Ba2ZnIn3 (Cm)

This crystal was built from Ba2MgIn3 (Cm) by replacing Mg by Zn.

Method
We optimised the atoms and lattice with plane-wave r2SCAN in our DFT code, keeping the symmetry. For comparison we relaxed it with PBEsol (our DFT code).

Computing times, on virtual CPUs of a shared AMD EPYC server
Method | k-points | One run
r2SCAN (our DFT code) | 9×9×6 | 4.7 min on 1 CPU
PBEsol (our DFT code) | 9×9×6 | 2.6 min on 1 CPU
MS-PBEl (VASP) | 9×9×6 | not given
r2SCAN+SOC (our DFT code) | 9×9×6 | 2 min on 4 CPUs
HSE06 (our DFT code) | 7×7×5 | 1.9 min on 6 CPUs
HISS+SOC (our DFT code) | 7×7×5 | 6.5 min on 16 CPUs
One run is the wall time to compute the 6-atom cell from scratch, at fixed geometry with those k-points, plus any analysis of its bands, orbitals and charges, which differs between methods.

The plasma energy is the unscreened one, from the bands' slopes on the Fermi surface, which was sampled on a fine grid of its own, and not on the k-mesh. It is not the plasmon's energy, which is shifted by transitions between bands. Among metals that have been measured, Drude fits to optical data mostly come within 10% of such values for simple and noble metals. They are up to about 40% lower for transition metals and their compounds, and lower still for strongly correlated ones. The mean over directions is a root mean square. The resistivity is only the part that phonons cause in a perfect, ordered crystal, by the Boltzmann equation with harmonic phonons and no thermal expansion. In tests, half of 74 compounds measured 1.1 to 2 times r2SCAN's value, or 1.2 to 2.1 times PBEsol's, in part from their defects. A quarter measured more, carbides often several times as much, and a few about a third less than was computed. The mean over directions is the inverse of the mean conductivity, and is near a polycrystal's value.

Properties
Property | r2SCAN | PBEsol
Formation energy (eV/atom) | −0.544 | −0.453
Volume per atom (Å³) | 31.05 | 29.55
Resistivity from phonons at 300 K (mean over directions), in μΩ cm | 62.5 | 62.2
Drude plasma energy (mean over directions), in eV | 2.90 | 2.99

It has no band gap in r2SCAN. It has none in HSE06 or HISS+SOC either.

Stability
At 0 K, r2SCAN finds no imaginary vibration in a supercell of 48 atoms.

Structure
data_Ba2ZnIn3
_symmetry_space_group_name_H-M 'Cm'
_symmetry_Int_Tables_number 8
_cell_length_a 12.04
_cell_length_b 5.128
_cell_length_c 8.522
_cell_angle_alpha 90
_cell_angle_beta 134.92
_cell_angle_gamma 90
loop_
_atom_site_label
_atom_site_fract_x
_atom_site_fract_y
_atom_site_fract_z
Zn1 0.3818 0 0.5578
In1 0.3878 0 0.2107
In2 0.699 0 0.0074
In3 0.7198 0 0.401
Ba1 0.9982 0 0.9988
Ba2 0.1006 0 0.6006